Tetragonal Sr2ScSbO6 from first principles

This crystal was derived from Sr2GaSbO6 (I4/m) by replacing Ga by Sc.

How was it computed?
Structure relaxed by PBE in the program VASP. Relaxed separately: the machine-learned potential MACE-MPA-0.

Computing times, on virtual CPUs of a shared server
Method | k-points | One run
PBE (VASP) | 6×6×6 | 4.8 min on 1 CPU
MACE-MPA-0 | n/a | under 1 s on 1 CPU
One run is the wall time to compute the 10-atom cell from scratch, at fixed geometry with those k-points, plus any analysis of its bands, orbitals and charges, which differs between methods.

Where are the atoms?
The crystal is tetragonal (I4/m). Its primitive cell in POSCAR format:
Sr2ScSbO6
1.0
-2.8602 2.8602 4.1061
2.8602 -2.8602 4.1061
2.8602 2.8602 -4.1061
O Sc Sr Sb
6 1 2 1
Direct
0.7892 0.6982 0.4874
0.3018 0.7892 0.091
0.6982 0.2108 0.909
0.2108 0.3018 0.5126
0.7444 0.7444 0
0.2556 0.2556 0
0 0 0
0.75 0.25 0.5
0.25 0.75 0.5
0.5 0.5 0

What does the calculation predict?
Band gap (eV): PBE gives 3.44
Formation energy (eV/atom): PBE gives −2.702, MACE-MPA-0 gives −2.862
Volume per atom (Å³): PBE gives 13.44, MACE-MPA-0 gives 13.43
Harmonic-mean electron mass (m_e): PBE gives 0.599

In PBE the gap is nearly direct; the valence edge is mainly O p; the conduction edge is mainly Sc d, Sb s and O p.

What is known of its stability?
At 0 K, MACE-MPA-0 finds it unstable, with imaginary vibration at the zone centre (down to 60i cm⁻¹).